Relaxed structures: TaWCr2

Films of TaWCr2 with (110) faces were cut to different thicknesses. Each has the bulk's composition, and bare surfaces. The in-plane lattice was held at the bulk's, and all atoms relaxed.

TaWCr2 (Fm-3m), relaxed in PBEsol:
{"group": "Fm-3m", "cell": {"a": 6.054}, "sites": [["Cr", "8c", 0.25, 0.25, 0.25], ["Ta", "4a", 0, 0, 0], ["W", "4b", 0, 0, 0.5]]}

TaWCr2 (Fm-3m), relaxed in r2SCAN+rVV10:
{"group": "Fm-3m", "cell": {"a": 6.072}, "sites": [["Cr", "8c", 0.25, 0.25, 0.25], ["Ta", "4a", 0, 0, 0], ["W", "4b", 0, 0, 0.5]]}

The (110) surface of TaWCr2 (Fm-3m), 4.3 Å film, relaxed in r2SCAN:
8
Lattice="4.3045 0 0 0 6.0875 0 0 0 15.1402" pbc="T T F"
Ta 2.152 3.044 6.411
Cr 0 1.404 6.611
Cr 0 4.683 6.611
W 2.152 0 6.718
W 0 3.044 8.422
Cr 2.152 1.639 8.53
Cr 2.152 4.448 8.53
Ta 0 0 8.729

The (110) surface of TaWCr2 (Fm-3m), 4.3 Å film, relaxed in PBEsol:
8
Lattice="4.2809 0 0 0 6.0541 0 0 0 15.1402" pbc="T T F"
Ta 2.14 3.027 6.415
Cr 0 1.404 6.634
Cr 0 4.65 6.634
W 2.14 0 6.698
W 0 3.027 8.442
Cr 2.14 1.623 8.506
Cr 2.14 4.431 8.506
Ta 0 0 8.726

The (110) surface of TaWCr2 (Fm-3m), 4.3 Å film, relaxed in r2SCAN+rVV10:
8
Lattice="4.2936 0 0 0 6.0721 0 0 0 15.1402" pbc="T T F"
Ta 2.147 3.036 6.407
Cr 0 1.404 6.609
Cr 0 4.668 6.609
W 2.147 0 6.716
W 0 3.036 8.424
Cr 2.147 1.632 8.531
Cr 2.147 4.44 8.531
Ta 0 0 8.733

The (110) surface of TaWCr2 (Fm-3m), 6.4 Å film, relaxed in r2SCAN:
12
Lattice="4.3045 0 0 0 6.0875 0 0 0 17.2805" pbc="T T F"
Ta 2.152 3.044 6.455
W 2.152 0 6.58
Cr 0 1.5 6.577
Cr 0 4.588 6.577
Ta 0 0 8.64
Cr 2.152 1.537 8.64
W 0 3.044 8.64
Cr 2.152 4.551 8.64
W 2.152 0 10.701
Cr 0 1.5 10.703
Cr 0 4.588 10.703
Ta 2.152 3.044 10.825

The (110) surface of TaWCr2 (Fm-3m), 6.4 Å film, relaxed in PBEsol:
12
Lattice="4.2809 0 0 0 6.0541 0 0 0 17.2805" pbc="T T F"
Ta 2.14 3.027 6.457
W 2.14 0 6.581
Cr 0 1.493 6.606
Cr 0 4.561 6.606
Ta 0 0 8.64
Cr 2.14 1.53 8.64
W 0 3.027 8.64
Cr 2.14 4.524 8.64
W 2.14 0 10.699
Cr 0 1.493 10.674
Cr 0 4.561 10.674
Ta 2.14 3.027 10.823

The (110) surface of TaWCr2 (Fm-3m), 6.4 Å film, relaxed in r2SCAN+rVV10:
12
Lattice="4.2936 0 0 0 6.0721 0 0 0 17.2805" pbc="T T F"
Ta 2.147 3.036 6.455
W 2.147 0 6.58
Cr 0 1.496 6.578
Cr 0 4.576 6.578
Ta 0 0 8.64
Cr 2.147 1.533 8.64
W 0 3.036 8.64
Cr 2.147 4.539 8.64
W 2.147 0 10.701
Cr 0 1.496 10.702
Cr 0 4.576 10.702
Ta 2.147 3.036 10.826

The (110) surface of TaWCr2 (Fm-3m), 8.6 Å film, relaxed in r2SCAN:
16
Lattice="4.3045 0 0 0 6.0875 0 0 0 19.4207" pbc="T T F"
Ta 2.152 3.044 6.463
W 2.152 0 6.602
Cr 0 1.497 6.572
Cr 0 4.59 6.572
Cr 2.152 1.526 8.62
W 0 3.044 8.592
Cr 2.152 4.561 8.62
Ta 0 0 8.663
W 2.152 0 10.828
Cr 0 1.517 10.801
Ta 2.152 3.044 10.758
Cr 0 4.57 10.801
Cr 2.152 1.547 12.848
W 0 3.044 12.819
Cr 2.152 4.541 12.848
Ta 0 0 12.957

The (110) surface of TaWCr2 (Fm-3m), 8.6 Å film, relaxed in PBEsol:
16
Lattice="4.2809 0 0 0 6.0541 0 0 0 19.4207" pbc="T T F"
Ta 2.14 3.027 6.469
W 2.14 0 6.601
Cr 0 1.489 6.611
Cr 0 4.566 6.611
Cr 2.14 1.518 8.628
W 0 3.027 8.603
Cr 2.14 4.536 8.628
Ta 0 0 8.669
W 2.14 0 10.818
Cr 0 1.509 10.793
Ta 2.14 3.027 10.752
Cr 0 4.545 10.793
Cr 2.14 1.539 12.81
W 0 3.027 12.82
Cr 2.14 4.516 12.81
Ta 0 0 12.952

The (110) surface of TaWCr2 (Fm-3m), 8.6 Å film, relaxed in r2SCAN+rVV10:
16
Lattice="4.2936 0 0 0 6.0721 0 0 0 19.4207" pbc="T T F"
Ta 2.147 3.036 6.464
W 2.147 0 6.603
Cr 0 1.493 6.576
Cr 0 4.579 6.576
Cr 2.147 1.523 8.623
W 0 3.036 8.596
Cr 2.147 4.549 8.623
Ta 0 0 8.665
W 2.147 0 10.825
Cr 0 1.513 10.798
Ta 2.147 3.036 10.756
Cr 0 4.559 10.798
Cr 2.147 1.543 12.845
W 0 3.036 12.818
Cr 2.147 4.529 12.845
Ta 0 0 12.956
